Crystal record: BaAgZn6 (P4/mmm)

BaAgZn6 was built from BaAgGa6 (P4/mmm) by replacing Ga by Zn.

How was it computed?
The geometry is from PBEsol (VASP, 520 eV cutoff) under symmetry constraints. Values from the machine-learned potential PET-OMat-S, r2SCAN (VASP) and SOGGA11 (VASP) follow a separate relaxation.

Computing times, on virtual CPUs of a shared Intel Xeon server
Method | k-points | One run
PBEsol (VASP) | 9×9×5 | 3.8 min on 1 CPU
SOGGA11 (VASP) | 9×9×5 | 2.7 min on 2 CPUs
r2SCAN (VASP) | 9×9×5 | 3.2 min on 6 CPUs
PET-OMat-S | n/a | under 1 s on 1 CPU
One run is the wall time to compute the 8-atom cell from scratch, at fixed geometry with those k-points, plus any analysis of its bands, orbitals and charges, which differs between methods.

A machine-learned potential finds that this structure, once disturbed, distorts and gains at least 10 meV per atom. PBEsol: This metal's phonons change too much with the k-mesh or smearing to give. SOGGA11 is a GGA of the Minnesota family, which keeps the gradient expansion to second order and was otherwise fitted to molecules. The density of states is a broadened average over interpolated bands, and can be 20% or more from the value at the Fermi level itself.

Where are the atoms?
data_BaAgZn6
_symmetry_space_group_name_H-M 'P4/mmm'
_symmetry_Int_Tables_number 123
_cell_length_a 4.483
_cell_length_b 4.483
_cell_length_c 7.925
_cell_angle_alpha 90
_cell_angle_beta 90
_cell_angle_gamma 90
loop_
_atom_site_label
_atom_site_fract_x
_atom_site_fract_y
_atom_site_fract_z
Zn1 0.5 0.5 0.167
Zn2 0 0.5 0.3305
Ag1 0 0 0.5
Ba1 0 0 0

What does the calculation predict?
Formation energy (eV/atom): PBEsol gives −0.061, PET-OMat-S gives −0.099, SOGGA11 gives −0.108
Volume per atom (Å³): PBEsol gives 19.91, PET-OMat-S gives 21.32, r2SCAN gives 20.54, SOGGA11 gives 22.37
Density of states at E_F (states/eV per atom): PBEsol gives 0.50, r2SCAN gives 0.47, SOGGA11 gives 0.51

It has no band gap in PBEsol. Local-orbital PBEsol in the program SIESTA disagrees on the formation energy, giving 0.089 eV/atom.

What is known of its stability?
At 0 K, PBEsol finds it unstable against strain.